Relaxed structures: YSc2Al2N5

Biaxial strain was applied to YSc2Al2N5 in the (001) plane. Positive strain is tensile. Indices refer to the conventional cell of the ordered crystal (C2/m). The atoms and the rest of the lattice relaxed, so that the only stress is the imposed one.

YSc2Al2N5 (C2/m), -1% biaxial strain in the (001) plane, relaxed in r2SCAN (VASP):
{"group": "C2/m", "cell": {"a": 5.368, "b": 15.579, "c": 5.43, "beta": 109.04}, "sites": [["Al", "2b", 0, 0.5, 0], ["Al", "2c", 0, 0, 0.5], ["Al", "4h", 0, 0.4079, 0.5], ["N", "4i", 0.2259, 0.5, 0.7222], ["N", "8j", 0.2343, 0.4083, 0.2633], ["N", "8j", 0.2416, 0.2987, 0.7431], ["Sc", "4g", 0, 0.3025, 0], ["Sc", "4h", 0, 0.1991, 0.5], ["Y", "4g", 0, 0.0975, 0]]}

YSc2Al2N5 (C2/m), -1% biaxial strain in the (001) plane, relaxed in PBEsol (VASP):
{"group": "C2/m", "cell": {"a": 5.344, "b": 15.497, "c": 5.409, "beta": 109.06}, "sites": [["Al", "2b", 0, 0.5, 0], ["Al", "2c", 0, 0, 0.5], ["Al", "4h", 0, 0.4064, 0.5], ["N", "4i", 0.2262, 0.5, 0.723], ["N", "8j", 0.2351, 0.4075, 0.2628], ["N", "8j", 0.2419, 0.2984, 0.7431], ["Sc", "4g", 0, 0.302, 0], ["Sc", "4h", 0, 0.1989, 0.5], ["Y", "4g", 0, 0.0975, 0]]}

YSc2Al2N5 (C2/m), -0.5% biaxial strain in the (001) plane, relaxed in r2SCAN (VASP):
{"group": "C2/m", "cell": {"a": 5.395, "b": 15.657, "c": 5.422, "beta": 109.12}, "sites": [["Al", "2b", 0, 0.5, 0], ["Al", "2c", 0, 0, 0.5], ["Al", "4h", 0, 0.4083, 0.5], ["N", "4i", 0.2257, 0.5, 0.7231], ["N", "8j", 0.2343, 0.4084, 0.2635], ["N", "8j", 0.2419, 0.2986, 0.7435], ["Sc", "4g", 0, 0.3026, 0], ["Sc", "4h", 0, 0.1994, 0.5], ["Y", "4g", 0, 0.0976, 0]]}

YSc2Al2N5 (C2/m), -0.5% biaxial strain in the (001) plane, relaxed in PBEsol (VASP):
{"group": "C2/m", "cell": {"a": 5.371, "b": 15.575, "c": 5.4, "beta": 109.15}, "sites": [["Al", "2b", 0, 0.5, 0], ["Al", "2c", 0, 0, 0.5], ["Al", "4h", 0, 0.4068, 0.5], ["N", "4i", 0.2261, 0.5, 0.7238], ["N", "8j", 0.2351, 0.4076, 0.263], ["N", "8j", 0.2422, 0.2983, 0.7434], ["Sc", "4g", 0, 0.3021, 0], ["Sc", "4h", 0, 0.1992, 0.5], ["Y", "4g", 0, 0.0976, 0]]}

YSc2Al2N5 (C2/m), +0.5% biaxial strain in the (001) plane, relaxed in r2SCAN (VASP):
{"group": "C2/m", "cell": {"a": 5.449, "b": 15.815, "c": 5.407, "beta": 109.28}, "sites": [["Al", "2b", 0, 0.5, 0], ["Al", "2c", 0, 0, 0.5], ["Al", "4h", 0, 0.4093, 0.5], ["N", "4i", 0.2254, 0.5, 0.7247], ["N", "8j", 0.2343, 0.4085, 0.2639], ["N", "8j", 0.2428, 0.2983, 0.7444], ["Sc", "4g", 0, 0.3027, 0], ["Sc", "4h", 0, 0.2001, 0.5], ["Y", "4g", 0, 0.0978, 0]]}

YSc2Al2N5 (C2/m), +0.5% biaxial strain in the (001) plane, relaxed in PBEsol (VASP):
{"group": "C2/m", "cell": {"a": 5.425, "b": 15.732, "c": 5.383, "beta": 109.32}, "sites": [["Al", "2b", 0, 0.5, 0], ["Al", "2c", 0, 0, 0.5], ["Al", "4h", 0, 0.4076, 0.5], ["N", "4i", 0.226, 0.5, 0.7253], ["N", "8j", 0.235, 0.4077, 0.2633], ["N", "8j", 0.2429, 0.2981, 0.7442], ["Sc", "4g", 0, 0.3022, 0], ["Sc", "4h", 0, 0.1998, 0.5], ["Y", "4g", 0, 0.0978, 0]]}

YSc2Al2N5 (C2/m), +1% biaxial strain in the (001) plane, relaxed in r2SCAN (VASP):
{"group": "C2/m", "cell": {"a": 5.477, "b": 15.893, "c": 5.399, "beta": 109.36}, "sites": [["Al", "2b", 0, 0.5, 0], ["Al", "2c", 0, 0, 0.5], ["Al", "4h", 0, 0.4098, 0.5], ["N", "4i", 0.2252, 0.5, 0.7256], ["N", "8j", 0.2342, 0.4086, 0.2641], ["N", "8j", 0.2433, 0.2982, 0.7449], ["Sc", "4g", 0, 0.3028, 0], ["Sc", "4h", 0, 0.2005, 0.5], ["Y", "4g", 0, 0.0979, 0]]}

YSc2Al2N5 (C2/m), +1% biaxial strain in the (001) plane, relaxed in PBEsol (VASP):
{"group": "C2/m", "cell": {"a": 5.452, "b": 15.81, "c": 5.375, "beta": 109.4}, "sites": [["Al", "2b", 0, 0.5, 0], ["Al", "2c", 0, 0, 0.5], ["Al", "4h", 0, 0.408, 0.5], ["N", "4i", 0.2259, 0.5, 0.7261], ["N", "8j", 0.2349, 0.4078, 0.2634], ["N", "8j", 0.2433, 0.298, 0.7446], ["Sc", "4g", 0, 0.3023, 0], ["Sc", "4h", 0, 0.2002, 0.5], ["Y", "4g", 0, 0.0979, 0]]}

YSc2Al2N5 (C2/m), +1% biaxial strain in the (001) plane, other dimensions held, relaxed in r2SCAN (VASP):
{"group": "C2/m", "cell": {"a": 5.477, "b": 15.893, "c": 5.421, "beta": 109.38}, "sites": [["Al", "2b", 0, 0.5, 0], ["Al", "2c", 0, 0, 0.5], ["Al", "4h", 0, 0.4098, 0.5], ["N", "4i", 0.2254, 0.5, 0.7251], ["N", "8j", 0.2342, 0.4086, 0.2639], ["N", "8j", 0.2434, 0.2981, 0.7449], ["Sc", "4g", 0, 0.3027, 0], ["Sc", "4h", 0, 0.2004, 0.5], ["Y", "4g", 0, 0.0979, 0]]}

YSc2Al2N5 (C2/m), +1% biaxial strain in the (001) plane, other dimensions held, relaxed in PBEsol (VASP):
{"group": "C2/m", "cell": {"a": 5.452, "b": 15.81, "c": 5.398, "beta": 109.41}, "sites": [["Al", "2b", 0, 0.5, 0], ["Al", "2c", 0, 0, 0.5], ["Al", "4h", 0, 0.4081, 0.5], ["N", "4i", 0.2261, 0.5, 0.7257], ["N", "8j", 0.235, 0.4078, 0.2632], ["N", "8j", 0.2435, 0.298, 0.7446], ["Sc", "4g", 0, 0.3023, 0], ["Sc", "4h", 0, 0.2001, 0.5], ["Y", "4g", 0, 0.0979, 0]]}
